Relaxed structures: PtSi

Films of PtSi with (010) faces were cut to different thicknesses. Each has the bulk's composition, and bare surfaces. The in-plane lattice was held at the bulk's, and all atoms relaxed.

The (010) surface of PtSi (Pnma), 3.6 Å film, relaxed in LDA (VASP):
8
Lattice="5.8906 0 0 0 5.5701 0 0 0 14.7994" pbc="T T F"
Si 0 1.393 6.08
Si 2.945 4.178 6.08
Pt 1.473 0 7.4
Pt 4.418 0 7.4
Pt 1.473 2.785 7.4
Pt 4.418 2.785 7.4
Si 2.945 1.393 8.72
Si 0 4.178 8.72

The (010) surface of PtSi (Pnma), 5.4 Å film, relaxed in LDA (VASP):
12
Lattice="5.8906 0 0 0 5.5701 0 0 0 16.5987" pbc="T T F"
Si 5.503 1.787 6.548
Si 3.333 4.572 6.548
Pt 1.779 2.752 6.682
Pt 1.167 5.537 6.682
Pt 4.687 0.013 8.299
Si 2.468 1.071 8.299
Pt 4.149 2.798 8.299
Si 0.478 3.856 8.299
Pt 1.779 2.752 9.917
Pt 1.167 5.537 9.917
Si 5.503 1.787 10.05
Si 3.333 4.572 10.05

The (010) surface of PtSi (Pnma), 7.2 Å film, relaxed in LDA (VASP):
16
Lattice="5.8906 0 0 0 5.5701 0 0 0 18.3981" pbc="T T F"
Si 5.503 1.783 6.512
Si 3.333 4.569 6.512
Pt 1.777 2.724 6.703
Pt 1.168 5.509 6.703
Si 2.457 1.03 8.318
Pt 4.122 2.778 8.269
Si 0.488 3.815 8.318
Pt 4.714 5.564 8.269
Pt 1.177 0.007 10.129
Si 5.402 1.755 10.08
Pt 1.769 2.792 10.129
Si 3.434 4.54 10.08
Pt 4.723 0.061 11.695
Pt 4.113 2.846 11.695
Si 2.558 1.002 11.886
Si 0.387 3.787 11.886

The (010) surface of PtSi (Pnma), 9.0 Å film, relaxed in LDA (VASP):
20
Lattice="5.8906 0 0 0 5.5701 0 0 0 20.1974" pbc="T T F"
Si 5.507 1.787 6.518
Si 3.329 4.572 6.518
Pt 1.792 2.737 6.699
Pt 1.153 5.522 6.699
Si 2.459 1.038 8.293
Pt 4.133 2.782 8.296
Si 0.487 3.823 8.293
Pt 4.703 5.567 8.296
Pt 1.131 0.033 10.099
Si 5.391 1.797 10.099
Pt 1.814 2.818 10.099
Si 3.445 4.582 10.099
Si 2.459 1.038 11.905
Pt 4.133 2.782 11.902
Si 0.487 3.823 11.905
Pt 4.703 5.567 11.902
Pt 1.792 2.737 13.499
Pt 1.153 5.522 13.499
Si 5.507 1.787 13.679
Si 3.329 4.572 13.679
